Al4Ga (I4/m)

Al4Ga was derived from Al4Si (I4/m) by replacing Si by Ga.

r2SCAN: meta-GGA DFT (our DFT code), gave the structure
HSE06: hybrid DFT (our DFT code), relaxed for itself
PBEsol: plane-wave DFT (our DFT code), relaxed for itself
MACE-MPA-0: machine-learned potential, relaxed for itself

Computing times, on virtual CPUs of a shared AMD EPYC server
Method | k-points | One run
r2SCAN (our DFT code) | 10×10×10 | 31 s on 1 CPU
PBEsol (our DFT code) | 10×10×10 | 29 s on 1 CPU
mBEEF (VASP) | 10×10×10 | not given
TPSS (VASP) | 10×10×10 | not given
HSE06 (our DFT code) | 8×8×8 | 52 s on 2 CPUs
MACE-MPA-0 | n/a | under 1 s on 1 CPU
One run is the wall time to compute the 5-atom cell from scratch, at fixed geometry with those k-points, plus any analysis of its bands, orbitals and charges, which differs between methods.

HSE06 tends to make a metal's bands too wide and its moments too large, so a GGA is often nearer to measurement. The density of states is a broadened average over interpolated bands, and can be 20% or more from the value at the Fermi level itself.

Tetragonal, I4/m (No. 87), with a = 6.304 Å, c = 4.058 Å
Al 8h (0.198, 0.401, 0)
Ga 2a (0, 0, 0)

At 0 K, r2SCAN finds no imaginary vibration at the zone centre. In r2SCAN it is unstable against its elements.

Property | Method and value
Formation energy (eV/atom) | r2SCAN gives 0.041, HSE06 gives 0.029, PBEsol gives 0.008, MACE-MPA-0 gives 0.013
Volume per atom (Å³) | r2SCAN gives 16.13, HSE06 gives 16.55, PBEsol gives 16.38, MACE-MPA-0 gives 16.66
Bulk modulus (GPa) | HSE06 gives 76, PBEsol gives 76, MACE-MPA-0 gives 77
Density of states at E_F (states/eV per atom) | r2SCAN gives 0.36, HSE06 gives 0.33, PBEsol gives 0.39
Highest phonon at Γ (cm⁻¹) | r2SCAN gives 313, HSE06 gives 282, PBEsol gives 296, MACE-MPA-0 gives 236

It has no band gap in r2SCAN, and the states at the Fermi level are mainly Al p and Al s. It has none in HSE06 either.